Relaxed structures: MoCoSi

Biaxial strain was applied to MoCoSi in the (001) plane. Positive strain is tensile. Indices refer to the conventional cell of the ordered crystal (F-43m). The atoms and the rest of the lattice relaxed, so that the only stress is the imposed one.

MoCoSi (F-43m), -1% biaxial strain in the (001) plane, spin-polarized, relaxed in PBEsol (VASP):
{"group": "I-4m2", "cell": {"a": 3.843, "c": 5.545}, "sites": [["Co", "2a", 0, 0, 0], ["Mo", "2c", 0, 0.5, 0.25], ["Si", "2d", 0, 0.5, 0.75]]}

MoCoSi (F-43m), -2% biaxial strain in the (001) plane, spin-polarized, relaxed in PBEsol (VASP):
{"group": "I-4m2", "cell": {"a": 3.805, "c": 5.604}, "sites": [["Co", "2a", 0, 0, 0], ["Mo", "2c", 0, 0.5, 0.25], ["Si", "2d", 0, 0.5, 0.75]]}

MoCoSi (F-43m), -3% biaxial strain in the (001) plane, spin-polarized, relaxed in PBEsol (VASP):
{"group": "I-4m2", "cell": {"a": 3.766, "c": 5.669}, "sites": [["Co", "2a", 0, 0, 0], ["Mo", "2c", 0, 0.5, 0.25], ["Si", "2d", 0, 0.5, 0.75]]}

MoCoSi (F-43m), -3% biaxial strain in the (001) plane, other dimensions held, spin-polarized, relaxed in PBEsol (VASP):
{"group": "I-4m2", "cell": {"a": 3.766, "c": 5.49}, "sites": [["Co", "2a", 0, 0, 0], ["Mo", "2c", 0, 0.5, 0.25], ["Si", "2d", 0, 0.5, 0.75]]}
